Relaxed structures: GaAl2BN4

Biaxial strain was applied to GaAl2BN4 in the (100) plane. Positive strain is tensile. Indices refer to the conventional cell of the ordered crystal (I-42m). On the tetragonal axes of the simpler crystal in which B and Ga aren't told apart, (100) is of the type {110}. The atoms and the rest of the lattice relaxed, so that the only stress is the imposed one.

GaAl2BN4 (I-42m), relaxed in revTPSS (VASP):
{"group": "I-42m", "cell": {"a": 4.259, "c": 8.318}, "sites": [["Al", "4d", 0, 0.5, 0.25], ["B", "2a", 0, 0, 0], ["Ga", "2b", 0, 0, 0.5], ["N", "8i", 0.2135, 0.2135, 0.1174]]}

GaAl2BN4 (I-42m), -0.8% biaxial strain in the (100) plane, relaxed in PBEsol (Quantum ESPRESSO):
{"group": "I222", "cell": {"a": 4.209, "b": 4.275, "c": 8.253}, "sites": [["Al", "4j", 0, 0.5, 0.25], ["B", "2a", 0, 0, 0], ["Ga", "2c", 0, 0, 0.5], ["N", "8k", 0.2137, 0.2141, 0.8834]]}

GaAl2BN4 (I-42m), -0.8% biaxial strain in the (100) plane, relaxed in revTPSS (VASP):
{"group": "I222", "cell": {"a": 4.225, "b": 4.291, "c": 8.252}, "sites": [["Al", "4j", 0, 0.5, 0.2499], ["B", "2a", 0, 0, 0], ["Ga", "2c", 0, 0, 0.5], ["N", "8k", 0.2132, 0.2136, 0.8826]]}

GaAl2BN4 (I-42m), +0.8% biaxial strain in the (100) plane, relaxed in PBEsol (Quantum ESPRESSO):
{"group": "I222", "cell": {"a": 4.21, "b": 4.277, "c": 8.386}, "sites": [["Al", "4j", 0, 0.5, 0.25], ["B", "2a", 0, 0, 0], ["Ga", "2c", 0, 0, 0.5], ["N", "8k", 0.2138, 0.2142, 0.1165]]}

GaAl2BN4 (I-42m), +0.8% biaxial strain in the (100) plane, relaxed in revTPSS (VASP):
{"group": "I222", "cell": {"a": 4.225, "b": 4.293, "c": 8.385}, "sites": [["Al", "4j", 0, 0.5, 0.25], ["B", "2a", 0, 0, 0], ["Ga", "2c", 0, 0, 0.5], ["N", "8k", 0.2133, 0.2138, 0.1173]]}

GaAl2BN4 (I-42m), +1.6% biaxial strain in the (100) plane, relaxed in PBEsol (Quantum ESPRESSO):
{"group": "I222", "cell": {"a": 4.177, "b": 4.311, "c": 8.452}, "sites": [["Al", "4j", 0, 0.5, 0.2499], ["B", "2a", 0, 0, 0], ["Ga", "2c", 0, 0, 0.5], ["N", "8k", 0.2136, 0.2144, 0.1165]]}

GaAl2BN4 (I-42m), +1.6% biaxial strain in the (100) plane, relaxed in revTPSS (VASP):
{"group": "I222", "cell": {"a": 4.191, "b": 4.327, "c": 8.452}, "sites": [["Al", "4j", 0, 0.5, 0.2499], ["B", "2a", 0, 0, 0], ["Ga", "2c", 0, 0, 0.5], ["N", "8k", 0.2132, 0.214, 0.1172]]}

GaAl2BN4 (I-42m), +1.6% biaxial strain in the (100) plane, other dimensions held, relaxed in PBEsol (Quantum ESPRESSO):
{"group": "I222", "cell": {"a": 4.243, "b": 4.311, "c": 8.452}, "sites": [["Al", "4j", 0, 0.5, 0.25], ["B", "2a", 0, 0, 0], ["Ga", "2c", 0, 0, 0.5], ["N", "8k", 0.2138, 0.2142, 0.1166]]}

GaAl2BN4 (I-42m), +1.6% biaxial strain in the (100) plane, other dimensions held, relaxed in revTPSS (VASP):
{"group": "I222", "cell": {"a": 4.259, "b": 4.327, "c": 8.452}, "sites": [["Al", "4j", 0, 0.5, 0.25], ["B", "2a", 0, 0, 0], ["Ga", "2c", 0, 0, 0.5], ["N", "8k", 0.2133, 0.2137, 0.1173]]}
